Crystal record: Ni5Sb (Cmmm)

This crystal was built from Ni5In (Cmmm) by replacing In by Sb.

We optimised the atoms and lattice with plane-wave r2SCAN in our DFT code, keeping the symmetry. For comparison we relaxed it with the hybrid HSE06 (our DFT code), PBEsol (our DFT code) and the machine-learned potential PET-OMat-S.

Computing times, on virtual CPUs of a shared AMD EPYC server
Method | k-points | One run
r2SCAN (our DFT code) | 12×12×11 | 1.9 min on 1 CPU
PBEsol (our DFT code) | 12×12×11 | 80 s on 1 CPU
r2SCAN-L (VASP) | 12×12×11 | not given
r2SCAN+rVV10 (our DFT code) | 12×12×11 | 54 s on 1 CPU
HSE06 (our DFT code) | 10×10×9 | 47 s on 8 CPUs
PET-OMat-S | n/a | under 1 s on 1 CPU
PBEsol+DMFT (w2dynamics) | 10×10×10 | not given
One run is the wall time to compute the 6-atom cell from scratch, at fixed geometry with those k-points, plus any analysis of its bands, orbitals and charges, which differs between methods. DMFT's k-points and times are for primitive cells, which can have fewer atoms, and one run covers its bands and all the iterations of its loop.

The properties listed below are for a state with no moment on Ni. HSE06 tends to make a metal's bands too wide and its moments too large, so a GGA is often nearer to measurement. The density of states is a broadened average over interpolated bands, and can be 20% or more from the value at the Fermi level itself.

The crystal is orthorhombic, Cmmm (No. 65), with a = 3.676 Å, b = 10.578 Å, c = 3.647 Å. Its sites are Ni 2a (0, 0, 0), 4i (0, 0.3269, 0), 4j (0, 0.1715, 1/2); Sb 2c (0, 1/2, 1/2).

Property | r2SCAN | HSE06 | PBEsol | PET-OMat-S
Formation energy (eV/atom) | −0.019 | −0.004 | −0.098 | −0.071
Volume per atom (Å³) | 11.82 | 11.76 | 11.71 | 12.14
Bulk modulus (GPa) | n/a | n/a | 205 | 181
Density of states at E_F (states/eV per atom) | 1.22 | 0.57 | 1.25 | n/a
Shear modulus (GPa) | n/a | n/a | 76 | 64
Debye temperature from elasticity (K) | n/a | n/a | 409 | 378
Highest phonon at Γ (cm⁻¹) | 268 | 269 | 271 | 260

It has no band gap in r2SCAN, and the states at the Fermi level are mainly Ni d. It has none in HSE06 either. Dynamical mean-field theory (PBEsol+DMFT in w2dynamics; U = 8.5 eV and J = 0.93 eV on Ni d; a static U of 2 eV on Sb p) describes the paramagnet at 600 K. Such results depend on U and J, and some true Mott insulators stay metals. The paramagnet is a Fermi liquid. It has a mass enhancement of 1.7 and no large unscreened d moment.

At 0 K, r2SCAN finds no imaginary vibration at the zone centre.